Relaxed structures: Nb

In pure Nb, a fraction x of the Nb atoms was replaced by Ta. Every composition used one cell of 4 atoms, and the atoms and the lattice relaxed.

TaNb (Pm-3m), relaxed in vdW-DF-cx (SIESTA):
{"group": "Pm-3m", "cell": {"a": 3.285}, "sites": [["Nb", "1a", 0, 0, 0], ["Ta", "1b", 0.5, 0.5, 0.5]]}

Ta (Im-3m), relaxed in vdW-DF-cx (SIESTA):
{"group": "Im-3m", "cell": {"a": 3.29}, "sites": [["Ta", "2a", 0, 0, 0]]}
